Relaxed structures from a DFT study of In on Mo's site in MoS2 (P63/mmc)

They can include metastable forms and reference structures, such as a clean host or a free molecule. Learned potentials proposed many of the starting structures, and made any amorphous part.

A periodic cell (InMo17S36, charge -1), relaxed in r2SCAN+rVV10:
54
Lattice="9.5196 0 0 4.7598 8.2442 0 0 0 12.4361" pbc="T T T"
S 1.712 0.811 1.501
S 7.809 0.837 1.504
S 4.751 0.918 1.542
S 9.498 3.831 1.504
S 7.962 6.428 1.515
S 11.094 6.41 1.531
S 3.179 3.671 1.562
S 6.359 3.662 1.56
S 4.762 6.432 1.562
Mo 3.221 1.828 3.104
Mo 6.278 1.82 3.105
In 9.544 1.852 3.105
Mo 4.773 4.592 3.104
Mo 11.123 4.637 3.105
Mo 7.918 4.678 3.105
Mo 6.428 7.263 3.104
Mo 9.519 7.326 3.105
Mo 12.635 7.267 3.104
S 3.18 3.671 4.648
S 6.359 3.661 4.649
S 4.762 6.431 4.647
S 1.712 0.81 4.706
S 7.809 0.837 4.704
S 4.752 0.917 4.668
S 9.498 3.83 4.707
S 7.961 6.428 4.693
S 11.095 6.409 4.678
S 3.173 1.833 7.769
S 6.346 1.831 7.769
S 9.519 1.832 7.768
S 4.759 4.58 7.768
S 7.931 4.58 7.77
S 11.106 4.579 7.769
S 6.345 7.327 7.771
S 9.52 7.33 7.77
S 12.692 7.328 7.769
Mo 1.59 0.919 9.325
Mo 4.762 0.921 9.325
Mo 7.935 0.919 9.325
Mo 3.176 3.667 9.325
Mo 6.348 3.666 9.325
Mo 9.522 3.667 9.324
Mo 4.762 6.414 9.325
Mo 7.935 6.415 9.325
Mo 11.11 6.414 9.324
S 3.172 1.832 10.881
S 6.346 1.831 10.881
S 9.519 1.832 10.881
S 4.759 4.579 10.881
S 7.931 4.579 10.878
S 11.107 4.579 10.879
S 6.345 7.327 10.879
S 9.521 7.328 10.88
S 12.692 7.328 10.88

A periodic cell (InMo17S36, charge -1, atomic moments summing to 1.7 μB), relaxed in r2SCAN+rVV10:
54
Lattice="9.5196 0 0 4.7598 8.2442 0 0 0 12.4361" pbc="T T T"
S 1.72 0.826 1.496
S 4.772 0.904 1.519
S 7.835 0.859 1.512
S 9.509 3.836 1.493
S 7.949 6.427 1.516
S 11.1 6.437 1.521
S 3.147 3.651 1.573
S 6.35 3.665 1.564
S 4.761 6.411 1.562
Mo 3.255 1.781 3.106
Mo 6.274 1.814 3.104
In 9.555 1.86 3.104
Mo 4.752 4.575 3.105
Mo 7.901 4.673 3.105
Mo 11.102 4.68 3.104
Mo 6.402 7.253 3.105
Mo 9.523 7.334 3.105
Mo 12.647 7.272 3.106
S 3.147 3.651 4.637
S 6.35 3.665 4.645
S 4.761 6.41 4.648
S 1.721 0.825 4.714
S 4.774 0.902 4.691
S 7.836 0.858 4.697
S 9.509 3.835 4.716
S 7.949 6.426 4.694
S 11.1 6.435 4.689
S 3.173 1.832 7.769
S 6.346 1.832 7.769
S 9.519 1.832 7.768
S 4.758 4.579 7.767
S 7.931 4.579 7.77
S 11.106 4.58 7.768
S 6.344 7.327 7.771
S 9.519 7.33 7.77
S 12.693 7.329 7.768
Mo 1.589 0.919 9.324
Mo 4.763 0.92 9.325
Mo 7.936 0.919 9.324
Mo 3.176 3.666 9.324
Mo 6.347 3.666 9.325
Mo 9.522 3.668 9.324
Mo 4.761 6.414 9.324
Mo 7.934 6.414 9.324
Mo 11.11 6.415 9.323
S 3.172 1.831 10.88
S 6.347 1.831 10.881
S 9.519 1.832 10.88
S 4.758 4.579 10.881
S 7.931 4.579 10.878
S 11.107 4.58 10.879
S 6.344 7.327 10.879
S 9.52 7.327 10.878
S 12.693 7.328 10.879

A periodic cell (InMo17S36, charge +1), relaxed in r2SCAN+rVV10:
54
Lattice="9.5196 0 0 4.7598 8.2442 0 0 0 12.4361" pbc="T T T"
S 1.743 0.781 1.482
S 4.773 0.908 1.539
S 7.849 0.862 1.508
S 9.481 3.868 1.484
S 4.755 6.403 1.547
S 7.954 6.428 1.476
S 11.105 6.43 1.534
S 3.134 3.635 1.569
S 6.34 3.66 1.551
Mo 3.222 1.762 3.11
Mo 6.293 1.824 3.099
In 9.587 1.873 3.087
Mo 4.742 4.568 3.101
Mo 7.869 4.705 3.104
Mo 11.071 4.66 3.098
Mo 6.422 7.207 3.095
Mo 9.515 7.327 3.101
Mo 12.662 7.279 3.099
S 3.129 3.645 4.636
S 4.755 6.405 4.649
S 1.733 0.783 4.715
S 4.778 0.908 4.667
S 7.86 0.867 4.681
S 6.342 3.661 4.652
S 9.483 3.867 4.715
S 7.954 6.425 4.725
S 11.106 6.432 4.664
S 3.174 1.827 7.756
S 6.343 1.829 7.756
S 9.52 1.83 7.754
S 4.755 4.576 7.755
S 7.931 4.578 7.756
S 11.105 4.579 7.752
S 6.346 7.326 7.759
S 9.52 7.331 7.757
S 12.693 7.327 7.754
Mo 1.59 0.917 9.309
Mo 4.762 0.919 9.309
Mo 7.938 0.919 9.307
Mo 3.175 3.665 9.307
Mo 6.348 3.666 9.307
Mo 9.522 3.668 9.306
Mo 4.761 6.413 9.307
Mo 7.936 6.415 9.307
Mo 11.11 6.413 9.306
S 3.172 1.831 10.863
S 6.346 1.832 10.86
S 9.519 1.832 10.861
S 4.755 4.577 10.859
S 7.93 4.579 10.855
S 11.105 4.58 10.859
S 6.343 7.325 10.859
S 9.523 7.325 10.859
S 12.69 7.325 10.859

A periodic cell (InMo17S36, atomic moments summing to 0.8 μB), relaxed in r2SCAN+rVV10:
54
Lattice="9.5196 0 0 4.7598 8.2442 0 0 0 12.4361" pbc="T T T"
S 1.72 0.802 1.501
S 4.758 0.909 1.536
S 7.827 0.853 1.518
S 9.488 3.849 1.502
S 7.951 6.428 1.497
S 11.093 6.424 1.532
S 3.149 3.655 1.567
S 6.348 3.658 1.562
S 4.752 6.417 1.56
Mo 3.226 1.79 3.105
Mo 6.276 1.813 3.106
In 9.555 1.861 3.122
Mo 4.755 4.58 3.105
Mo 7.889 4.695 3.106
Mo 11.095 4.657 3.105
Mo 6.415 7.235 3.104
Mo 9.511 7.328 3.105
Mo 12.64 7.274 3.107
S 3.15 3.654 4.643
S 6.347 3.658 4.65
S 1.726 0.798 4.715
S 7.819 0.848 4.704
S 4.758 0.907 4.675
S 9.488 3.857 4.717
S 4.753 6.416 4.651
S 7.951 6.428 4.712
S 11.092 6.422 4.678
S 3.173 1.832 7.77
S 6.345 1.832 7.769
S 9.52 1.832 7.767
S 4.758 4.58 7.769
S 7.93 4.58 7.771
S 11.107 4.58 7.769
S 6.345 7.327 7.772
S 9.52 7.331 7.77
S 12.692 7.328 7.769
Mo 1.59 0.919 9.324
Mo 4.763 0.921 9.324
Mo 7.936 0.92 9.323
Mo 3.176 3.667 9.324
Mo 6.348 3.667 9.324
Mo 9.523 3.668 9.322
Mo 4.762 6.414 9.323
Mo 7.935 6.415 9.324
Mo 11.11 6.415 9.323
S 3.173 1.832 10.879
S 6.346 1.831 10.878
S 9.519 1.833 10.879
S 4.758 4.579 10.879
S 7.931 4.579 10.875
S 11.106 4.58 10.877
S 6.344 7.327 10.877
S 9.522 7.328 10.877
S 12.692 7.328 10.877

A periodic cell (InMo17S36, charge -3), relaxed in r2SCAN+rVV10:
54
Lattice="9.5196 0 0 4.7598 8.2442 0 0 0 12.4361" pbc="T T T"
S 1.698 0.836 1.488
S 4.768 0.905 1.504
S 7.83 0.856 1.489
S 9.509 3.809 1.484
S 7.944 6.422 1.527
S 11.102 6.43 1.509
S 3.159 3.655 1.558
S 6.345 3.666 1.551
S 4.763 6.409 1.558
Mo 3.252 1.797 3.098
Mo 6.262 1.818 3.095
In 9.536 1.844 3.096
Mo 4.753 4.574 3.096
Mo 7.91 4.649 3.093
Mo 11.115 4.662 3.095
Mo 6.393 7.269 3.1
Mo 9.524 7.331 3.097
Mo 12.643 7.26 3.1
S 3.158 3.657 4.634
S 6.348 3.667 4.635
S 4.761 6.405 4.643
S 1.702 0.833 4.709
S 4.771 0.904 4.689
S 7.832 0.852 4.705
S 9.508 3.804 4.704
S 7.946 6.419 4.666
S 11.101 6.425 4.685
S 4.761 4.581 7.747
S 12.693 7.331 7.747
S 3.175 1.831 7.752
S 6.348 1.828 7.75
S 9.521 1.833 7.75
S 7.931 4.578 7.753
S 11.107 4.579 7.752
S 6.343 7.325 7.753
S 9.52 7.329 7.75
Mo 1.59 0.916 9.309
Mo 4.763 0.917 9.311
Mo 7.937 0.919 9.31
Mo 3.179 3.667 9.31
Mo 6.346 3.662 9.31
Mo 9.521 3.668 9.312
Mo 4.759 6.413 9.311
Mo 7.935 6.414 9.311
Mo 11.11 6.415 9.309
S 3.172 1.831 10.87
S 6.349 1.829 10.874
S 9.522 1.831 10.87
S 4.762 4.58 10.875
S 7.928 4.578 10.867
S 11.108 4.58 10.868
S 6.344 7.327 10.868
S 9.521 7.327 10.87
S 12.692 7.33 10.87

A periodic cell (InMo17S36, charge -2, atomic moments summing to 0.8 μB), relaxed in r2SCAN+rVV10:
54
Lattice="9.5196 0 0 4.7598 8.2442 0 0 0 12.4361" pbc="T T T"
S 1.704 0.825 1.496
S 4.758 0.914 1.528
S 7.824 0.851 1.508
S 9.502 3.819 1.494
S 7.955 6.427 1.523
S 11.098 6.417 1.526
S 3.173 3.666 1.563
S 6.354 3.666 1.562
S 4.763 6.423 1.565
Mo 3.236 1.82 3.105
Mo 6.269 1.819 3.104
In 9.553 1.858 3.105
Mo 4.764 4.585 3.105
Mo 11.124 4.644 3.104
Mo 7.914 4.668 3.104
Mo 6.415 7.267 3.106
Mo 9.519 7.329 3.104
Mo 12.637 7.268 3.105
S 3.172 3.667 4.646
S 6.355 3.666 4.646
S 4.763 6.422 4.646
S 1.706 0.823 4.714
S 7.825 0.849 4.701
S 4.759 0.912 4.682
S 9.502 3.816 4.714
S 7.956 6.425 4.686
S 11.098 6.415 4.683
S 3.173 1.832 7.768
S 6.346 1.831 7.767
S 9.519 1.833 7.766
S 4.759 4.58 7.766
S 7.931 4.579 7.769
S 11.106 4.58 7.767
S 6.344 7.327 7.769
S 9.519 7.33 7.768
S 12.692 7.33 7.766
Mo 1.589 0.918 9.324
Mo 4.762 0.92 9.325
Mo 7.936 0.919 9.324
Mo 3.176 3.666 9.324
Mo 6.347 3.666 9.324
Mo 9.522 3.668 9.325
Mo 4.761 6.414 9.325
Mo 7.934 6.414 9.324
Mo 11.11 6.414 9.324
S 3.172 1.831 10.882
S 6.347 1.831 10.883
S 9.52 1.832 10.882
S 4.76 4.579 10.883
S 7.93 4.579 10.88
S 11.107 4.58 10.881
S 6.345 7.328 10.88
S 9.521 7.327 10.881
S 12.692 7.329 10.882

A periodic cell (InMo37S76, atomic moments summing to 0.8 μB), relaxed in r2SCAN+rVV10:
114
Lattice="-11.1062 -8.2442 0 1.5866 -13.7404 0 -3.1732 -5.4962 12.4361" pbc="T T T"
S -9.536 -18.143 1.506
S -4.783 -15.603 1.548
S -1.638 -15.617 1.548
S -7.931 -15.524 1.543
S -3.242 -12.86 1.539
S -0.159 -12.906 1.513
S -9.53 -12.808 1.546
S -6.356 -12.835 1.547
S -7.89 -10.121 1.543
S -4.739 -10.093 1.547
S -9.369 -7.423 1.519
S -6.285 -7.361 1.542
S -3.159 -7.34 1.55
S -0.015 -7.264 1.539
S -4.774 -4.604 1.548
S -6.37 -18.34 1.569
S -11.117 -10.068 1.568
S -1.569 -10.095 1.573
S -1.601 -4.571 1.551
Mo -6.254 -20.206 3.11
In -9.524 -20.148 3.119
Mo -4.771 -17.428 3.109
Mo -7.921 -17.316 3.109
Mo -6.351 -14.656 3.109
Mo -3.213 -14.684 3.109
Mo -0.075 -14.725 3.11
Mo -9.527 -14.622 3.109
Mo -1.696 -11.966 3.11
Mo -11.117 -11.904 3.109
Mo -7.93 -11.926 3.109
Mo -4.782 -11.924 3.109
Mo -9.45 -9.232 3.111
Mo -6.313 -9.189 3.109
Mo -3.166 -9.171 3.109
Mo -0.021 -9.05 3.109
Mo -4.738 -6.432 3.109
Mo -1.591 -6.398 3.109
Mo -3.2 -3.687 3.109
S -6.37 -18.339 4.649
S -1.569 -10.094 4.646
S -7.779 -21.165 4.705
S -3.187 -18.344 4.67
S -9.536 -18.138 4.717
S -4.783 -15.603 4.67
S -1.639 -15.618 4.671
S -11.121 -15.508 4.678
S -7.931 -15.523 4.674
S -3.243 -12.861 4.68
S -0.164 -12.909 4.712
S -9.529 -12.809 4.672
S -6.356 -12.835 4.67
S -11.118 -10.07 4.652
S -7.889 -10.122 4.676
S -4.739 -10.094 4.671
S -6.284 -7.361 4.676
S -3.159 -7.34 4.668
S -1.601 -4.571 4.667
S -11.107 -22.903 7.773
S -9.518 -20.152 7.765
S -6.342 -20.151 7.771
S -11.108 -17.401 7.77
S -7.93 -17.402 7.77
S -4.757 -17.405 7.774
S -1.585 -17.404 7.778
S -12.692 -14.653 7.775
S -9.519 -14.655 7.773
S -6.344 -14.656 7.773
S -3.17 -14.656 7.774
S -11.107 -11.908 7.775
S -7.933 -11.908 7.773
S -4.759 -11.908 7.772
S -1.588 -11.906 7.77
S -9.519 -9.162 7.771
S -6.346 -9.159 7.772
S -3.172 -9.159 7.771
S -4.758 -6.409 7.774
Mo -9.518 -23.816 9.328
Mo -11.105 -21.068 9.323
Mo -7.931 -21.068 9.323
Mo -12.692 -18.32 9.327
Mo -9.519 -18.319 9.322
Mo -6.345 -18.32 9.327
Mo -3.172 -18.32 9.332
Mo -11.105 -15.572 9.328
Mo -7.931 -15.572 9.328
Mo -4.758 -15.572 9.327
Mo -1.585 -15.571 9.332
Mo -12.691 -12.824 9.333
Mo -9.518 -12.823 9.329
Mo -6.345 -12.824 9.328
Mo -3.172 -12.824 9.327
Mo -7.932 -10.076 9.327
Mo -4.759 -10.076 9.326
Mo -6.345 -7.328 9.327
Mo -3.172 -7.328 9.328
S -11.103 -22.896 10.883
S -7.932 -22.898 10.881
S -12.691 -20.152 10.88
S -9.518 -20.151 10.877
S -6.346 -20.152 10.881
S -11.104 -17.405 10.88
S -7.933 -17.405 10.88
S -4.761 -17.403 10.884
S -1.585 -17.403 10.89
S -12.692 -14.658 10.884
S -9.518 -14.656 10.883
S -6.344 -14.656 10.883
S -3.174 -14.654 10.884
S -11.103 -11.906 10.885
S -7.931 -11.907 10.883
S -4.759 -11.907 10.882
S -6.346 -9.159 10.882
S -3.173 -9.159 10.882
S -4.759 -6.414 10.885

A periodic cell (InMo37S76, charge -1), relaxed in r2SCAN+rVV10:
114
Lattice="-11.1062 -8.2442 0 1.5866 -13.7404 0 -3.1732 -5.4962 12.4361" pbc="T T T"
S -9.522 -18.133 1.511
S -4.78 -15.591 1.546
S -1.636 -15.61 1.545
S -7.924 -15.511 1.545
S -0.152 -12.909 1.514
S -9.525 -12.791 1.546
S -6.343 -12.823 1.545
S -3.225 -12.845 1.544
S -7.879 -10.112 1.544
S -4.729 -10.083 1.546
S -9.352 -7.423 1.511
S -6.28 -7.349 1.546
S -3.15 -7.328 1.548
S -0.009 -7.257 1.546
S -4.77 -4.593 1.549
S -1.592 -4.556 1.548
S -6.363 -18.331 1.568
S -1.566 -10.08 1.567
S -11.107 -10.048 1.567
Mo -6.249 -20.187 3.108
In -9.507 -20.144 3.108
Mo -4.768 -17.415 3.108
Mo -7.915 -17.308 3.108
Mo -3.21 -14.677 3.108
Mo -0.076 -14.715 3.108
Mo -9.518 -14.607 3.108
Mo -6.342 -14.639 3.108
Mo -11.111 -11.886 3.108
Mo -7.917 -11.915 3.108
Mo -4.77 -11.912 3.108
Mo -1.675 -11.936 3.108
Mo -9.439 -9.22 3.108
Mo -6.302 -9.181 3.108
Mo -3.154 -9.16 3.108
Mo -0.016 -9.058 3.108
Mo -4.729 -6.422 3.108
Mo -1.587 -6.377 3.108
Mo -3.196 -3.676 3.108
S -6.363 -18.331 4.648
S -1.565 -10.081 4.648
S -11.107 -10.048 4.648
S -7.766 -21.163 4.705
S -3.183 -18.333 4.667
S -9.522 -18.133 4.705
S -4.779 -15.59 4.67
S -1.636 -15.61 4.671
S -11.115 -15.501 4.67
S -7.924 -15.511 4.67
S -0.152 -12.909 4.702
S -9.525 -12.792 4.669
S -6.344 -12.823 4.671
S -3.225 -12.846 4.671
S -7.879 -10.112 4.671
S -4.728 -10.083 4.67
S -6.279 -7.349 4.67
S -3.15 -7.328 4.668
S -1.592 -4.556 4.668
S -11.107 -22.903 7.77
S -9.519 -20.152 7.763
S -6.343 -20.151 7.768
S -11.108 -17.402 7.768
S -7.93 -17.402 7.768
S -4.757 -17.405 7.772
S -1.585 -17.404 7.777
S -12.693 -14.654 7.773
S -9.519 -14.656 7.77
S -6.345 -14.656 7.771
S -3.17 -14.657 7.772
S -11.107 -11.908 7.772
S -7.933 -11.908 7.771
S -4.759 -11.907 7.771
S -1.588 -11.907 7.769
S -9.519 -9.162 7.768
S -6.346 -9.159 7.769
S -3.172 -9.159 7.77
S -4.758 -6.41 7.773
Mo -9.519 -23.816 9.326
Mo -11.106 -21.068 9.322
Mo -7.931 -21.068 9.321
Mo -12.692 -18.32 9.326
Mo -9.519 -18.319 9.321
Mo -6.345 -18.32 9.326
Mo -3.173 -18.32 9.332
Mo -11.106 -15.572 9.327
Mo -7.932 -15.572 9.326
Mo -4.758 -15.572 9.327
Mo -1.585 -15.571 9.332
Mo -12.691 -12.824 9.332
Mo -9.519 -12.824 9.327
Mo -6.345 -12.823 9.326
Mo -3.172 -12.824 9.327
Mo -7.933 -10.075 9.325
Mo -4.759 -10.075 9.325
Mo -6.345 -7.327 9.326
Mo -3.172 -7.327 9.328
S -11.103 -22.897 10.883
S -7.932 -22.899 10.88
S -12.69 -20.153 10.881
S -9.518 -20.152 10.876
S -6.346 -20.152 10.881
S -11.104 -17.405 10.88
S -7.934 -17.404 10.88
S -4.762 -17.403 10.885
S -1.586 -17.404 10.89
S -12.691 -14.658 10.885
S -9.519 -14.656 10.883
S -6.345 -14.656 10.883
S -3.174 -14.654 10.885
S -11.103 -11.906 10.885
S -7.932 -11.907 10.882
S -4.759 -11.907 10.882
S -6.346 -9.16 10.881
S -3.173 -9.16 10.883
S -4.76 -6.414 10.885

A periodic cell (InMo37S76, charge +1), relaxed in r2SCAN+rVV10:
114
Lattice="-11.1062 -8.2442 0 1.5866 -13.7404 0 -3.1732 -5.4962 12.4361" pbc="T T T"
S -9.513 -18.115 1.508
S -7.922 -15.497 1.546
S -0.142 -12.903 1.522
S -9.34 -7.422 1.509
S -6.271 -7.357 1.549
S -6.383 -18.343 1.584
S -4.776 -15.595 1.552
S -1.631 -15.611 1.556
S -9.53 -12.801 1.555
S -6.345 -12.823 1.555
S -3.226 -12.845 1.552
S -11.107 -10.069 1.566
S -7.893 -10.114 1.552
S -4.738 -10.087 1.551
S -1.577 -10.078 1.568
S -3.158 -7.332 1.556
S -0.014 -7.269 1.553
S -4.776 -4.59 1.554
S -1.599 -4.568 1.554
Mo -6.244 -20.228 3.116
In -9.499 -20.14 3.105
Mo -4.772 -17.417 3.116
Mo -7.941 -17.278 3.115
Mo -3.207 -14.676 3.115
Mo -0.061 -14.711 3.115
Mo -9.52 -14.618 3.115
Mo -6.337 -14.644 3.116
Mo -11.12 -11.898 3.115
Mo -7.926 -11.918 3.116
Mo -4.77 -11.911 3.116
Mo -1.664 -11.941 3.115
Mo -9.465 -9.236 3.115
Mo -6.31 -9.183 3.115
Mo -3.165 -9.166 3.115
Mo -0.038 -9.069 3.114
Mo -4.734 -6.418 3.116
Mo -1.591 -6.388 3.115
Mo -3.195 -3.683 3.115
S -6.383 -18.343 4.647
S -7.758 -21.16 4.716
S -3.189 -18.331 4.677
S -9.513 -18.119 4.718
S -4.775 -15.595 4.679
S -1.63 -15.611 4.674
S -11.12 -15.514 4.677
S -7.922 -15.498 4.685
S -0.137 -12.901 4.702
S -9.531 -12.801 4.676
S -6.345 -12.823 4.676
S -3.225 -12.846 4.679
S -11.107 -10.068 4.663
S -7.894 -10.113 4.678
S -4.738 -10.087 4.68
S -1.576 -10.078 4.662
S -6.271 -7.358 4.682
S -3.157 -7.332 4.675
S -1.599 -4.568 4.676
S -11.107 -22.902 7.776
S -9.518 -20.151 7.77
S -6.342 -20.151 7.776
S -11.108 -17.402 7.775
S -7.93 -17.401 7.775
S -4.758 -17.406 7.778
S -1.585 -17.404 7.782
S -12.692 -14.654 7.778
S -9.519 -14.656 7.776
S -6.345 -14.655 7.777
S -3.17 -14.656 7.777
S -11.106 -11.908 7.778
S -7.932 -11.908 7.777
S -4.759 -11.907 7.776
S -1.588 -11.907 7.775
S -9.518 -9.162 7.776
S -6.346 -9.159 7.777
S -3.172 -9.159 7.776
S -4.758 -6.41 7.779
Mo -9.519 -23.816 9.33
Mo -11.105 -21.067 9.326
Mo -7.931 -21.068 9.327
Mo -12.692 -18.319 9.331
Mo -9.519 -18.319 9.326
Mo -6.345 -18.319 9.331
Mo -3.172 -18.32 9.335
Mo -11.105 -15.572 9.331
Mo -7.932 -15.571 9.331
Mo -4.759 -15.572 9.33
Mo -1.585 -15.571 9.335
Mo -12.691 -12.824 9.335
Mo -9.518 -12.823 9.33
Mo -6.345 -12.823 9.331
Mo -3.173 -12.823 9.33
Mo -7.932 -10.075 9.331
Mo -4.758 -10.075 9.331
Mo -6.345 -7.327 9.332
Mo -3.172 -7.328 9.331
S -11.103 -22.896 10.884
S -7.933 -22.899 10.884
S -12.691 -20.153 10.883
S -9.518 -20.151 10.879
S -6.346 -20.152 10.884
S -11.104 -17.405 10.883
S -7.933 -17.404 10.883
S -4.761 -17.403 10.886
S -1.585 -17.404 10.891
S -12.691 -14.659 10.886
S -9.519 -14.656 10.885
S -6.344 -14.656 10.885
S -3.175 -14.654 10.885
S -11.102 -11.907 10.886
S -7.931 -11.907 10.885
S -4.759 -11.908 10.885
S -6.345 -9.16 10.885
S -3.172 -9.159 10.885
S -4.759 -6.414 10.887

A periodic cell (InMo37S76, atomic moments summing to 0.9 μB), relaxed in r2SCAN+rVV10:
114
Lattice="-11.1062 -8.2442 0 1.5866 -13.7404 0 -3.1732 -5.4962 12.4361" pbc="T T T"
S -9.529 -18.145 1.506
S -4.783 -15.602 1.547
S -1.64 -15.619 1.546
S -7.929 -15.52 1.542
S -3.242 -12.859 1.54
S -0.158 -12.912 1.516
S -9.532 -12.807 1.547
S -6.354 -12.833 1.546
S -7.892 -10.12 1.545
S -4.74 -10.093 1.546
S -9.37 -7.419 1.515
S -6.283 -7.361 1.542
S -3.158 -7.342 1.548
S -0.017 -7.267 1.542
S -4.775 -4.604 1.547
S -1.601 -4.57 1.547
S -6.37 -18.341 1.571
S -11.116 -10.069 1.566
S -1.57 -10.093 1.572
In -9.523 -20.151 3.118
Mo -6.25 -20.209 3.11
Mo -4.772 -17.427 3.109
Mo -7.921 -17.308 3.109
Mo -6.347 -14.651 3.109
Mo -3.214 -14.685 3.109
Mo -0.078 -14.731 3.11
Mo -9.526 -14.625 3.109
Mo -1.693 -11.964 3.11
Mo -11.119 -11.904 3.109
Mo -7.929 -11.927 3.109
Mo -4.782 -11.921 3.109
Mo -9.454 -9.232 3.11
Mo -6.315 -9.188 3.109
Mo -3.166 -9.172 3.109
Mo -0.02 -9.056 3.109
Mo -4.734 -6.43 3.109
Mo -1.597 -6.39 3.109
Mo -3.201 -3.689 3.109
S -6.37 -18.341 4.647
S -1.57 -10.093 4.647
S -7.781 -21.162 4.709
S -3.189 -18.344 4.671
S -9.529 -18.14 4.716
S -4.784 -15.602 4.671
S -1.64 -15.62 4.673
S -11.123 -15.51 4.676
S -7.929 -15.52 4.676
S -3.243 -12.86 4.678
S -0.162 -12.914 4.708
S -9.532 -12.808 4.67
S -6.355 -12.833 4.672
S -11.116 -10.07 4.653
S -7.891 -10.12 4.675
S -4.74 -10.093 4.672
S -6.282 -7.361 4.676
S -3.158 -7.342 4.67
S -1.601 -4.57 4.671
S -11.107 -22.903 7.772
S -9.518 -20.152 7.765
S -6.342 -20.151 7.77
S -11.108 -17.401 7.77
S -7.929 -17.402 7.77
S -4.757 -17.405 7.774
S -1.585 -17.404 7.778
S -12.692 -14.653 7.774
S -9.519 -14.655 7.772
S -6.344 -14.656 7.773
S -3.17 -14.657 7.774
S -11.107 -11.908 7.774
S -7.932 -11.908 7.772
S -4.759 -11.908 7.772
S -1.588 -11.907 7.77
S -9.519 -9.162 7.77
S -6.346 -9.159 7.771
S -3.172 -9.159 7.772
S -4.758 -6.41 7.774
Mo -9.518 -23.816 9.328
Mo -11.105 -21.068 9.323
Mo -7.931 -21.068 9.323
Mo -12.692 -18.319 9.328
Mo -9.519 -18.319 9.322
Mo -6.345 -18.32 9.328
Mo -3.172 -18.32 9.332
Mo -11.105 -15.571 9.328
Mo -7.932 -15.571 9.328
Mo -4.758 -15.572 9.328
Mo -1.585 -15.571 9.332
Mo -12.691 -12.824 9.332
Mo -9.519 -12.823 9.328
Mo -6.345 -12.823 9.328
Mo -3.172 -12.823 9.327
Mo -7.932 -10.075 9.327
Mo -4.759 -10.075 9.327
Mo -6.345 -7.327 9.327
Mo -3.172 -7.327 9.328
S -11.102 -22.897 10.883
S -7.932 -22.899 10.882
S -12.69 -20.152 10.881
S -9.518 -20.151 10.877
S -6.346 -20.152 10.881
S -11.104 -17.405 10.881
S -7.934 -17.404 10.881
S -4.761 -17.403 10.885
S -1.585 -17.404 10.89
S -12.691 -14.658 10.885
S -9.519 -14.656 10.883
S -6.344 -14.656 10.883
S -3.174 -14.654 10.885
S -11.103 -11.906 10.885
S -7.931 -11.907 10.883
S -4.759 -11.907 10.883
S -6.346 -9.16 10.882
S -3.172 -9.159 10.883
S -4.759 -6.414 10.885

A periodic cell (InMo37S76, charge -3), relaxed in r2SCAN+rVV10:
114
Lattice="-11.1062 -8.2442 0 1.5866 -13.7404 0 -3.1732 -5.4962 12.4361" pbc="T T T"
S -9.525 -18.163 1.518
S -1.639 -15.611 1.542
S -7.932 -15.515 1.54
S -3.226 -12.852 1.539
S -0.137 -12.903 1.522
S -6.35 -12.826 1.546
S -7.89 -10.11 1.54
S -9.382 -7.412 1.516
S -6.291 -7.356 1.542
S -0.01 -7.265 1.541
S -6.361 -18.332 1.575
S -4.784 -15.59 1.556
S -9.524 -12.798 1.554
S -11.114 -10.063 1.577
S -4.74 -10.091 1.555
S -1.575 -10.084 1.576
S -3.151 -7.333 1.553
S -4.776 -4.603 1.554
S -1.601 -4.56 1.554
In -9.512 -20.153 3.111
Mo -6.237 -20.176 3.111
Mo -4.773 -17.42 3.11
Mo -7.9 -17.302 3.11
Mo -3.205 -14.675 3.111
Mo -0.076 -14.739 3.112
Mo -9.524 -14.618 3.111
Mo -6.358 -14.636 3.111
Mo -11.115 -11.895 3.111
Mo -7.913 -11.911 3.111
Mo -4.774 -11.93 3.111
Mo -1.697 -11.933 3.11
Mo -9.45 -9.247 3.112
Mo -6.318 -9.18 3.111
Mo -3.16 -9.166 3.11
Mo -0.038 -9.05 3.11
Mo -4.735 -6.439 3.111
Mo -1.582 -6.38 3.111
Mo -3.208 -3.676 3.111
S -6.361 -18.331 4.646
S -11.114 -10.064 4.646
S -1.574 -10.085 4.644
S -7.794 -21.153 4.708
S -3.189 -18.344 4.667
S -9.525 -18.163 4.702
S -4.784 -15.59 4.665
S -1.64 -15.612 4.681
S -11.116 -15.51 4.679
S -7.932 -15.517 4.68
S -3.225 -12.852 4.682
S -0.137 -12.903 4.7
S -9.523 -12.799 4.668
S -6.35 -12.826 4.675
S -7.889 -10.11 4.683
S -4.739 -10.091 4.666
S -6.291 -7.357 4.679
S -3.151 -7.333 4.668
S -1.601 -4.561 4.668
S -11.106 -22.902 7.769
S -9.519 -20.152 7.763
S -6.343 -20.149 7.768
S -11.107 -17.402 7.767
S -7.93 -17.403 7.766
S -4.756 -17.404 7.773
S -1.585 -17.404 7.777
S -12.693 -14.653 7.774
S -9.52 -14.654 7.77
S -6.344 -14.656 7.772
S -3.171 -14.656 7.772
S -11.107 -11.909 7.772
S -7.933 -11.909 7.772
S -4.759 -11.907 7.771
S -1.587 -11.907 7.767
S -9.519 -9.161 7.767
S -6.345 -9.158 7.77
S -3.173 -9.158 7.77
S -4.758 -6.409 7.774
Mo -9.519 -23.816 9.328
Mo -11.106 -21.069 9.323
Mo -7.931 -21.069 9.322
Mo -12.692 -18.321 9.327
Mo -9.52 -18.32 9.322
Mo -6.345 -18.32 9.329
Mo -3.173 -18.32 9.334
Mo -11.106 -15.572 9.328
Mo -7.933 -15.572 9.326
Mo -4.759 -15.572 9.329
Mo -1.585 -15.572 9.333
Mo -12.692 -12.824 9.334
Mo -9.52 -12.824 9.33
Mo -6.346 -12.825 9.329
Mo -3.172 -12.824 9.328
Mo -7.933 -10.076 9.326
Mo -4.76 -10.076 9.328
Mo -6.346 -7.327 9.328
Mo -3.173 -7.328 9.329
S -11.103 -22.897 10.886
S -7.932 -22.898 10.884
S -12.69 -20.152 10.884
S -9.517 -20.152 10.879
S -6.347 -20.152 10.884
S -11.105 -17.406 10.882
S -7.934 -17.404 10.882
S -4.76 -17.403 10.889
S -1.585 -17.403 10.893
S -12.692 -14.658 10.889
S -9.518 -14.657 10.886
S -6.346 -14.656 10.886
S -3.172 -14.654 10.889
S -11.104 -11.906 10.889
S -7.931 -11.906 10.885
S -4.759 -11.908 10.885
S -6.346 -9.16 10.884
S -3.172 -9.16 10.886
S -4.759 -6.413 10.89
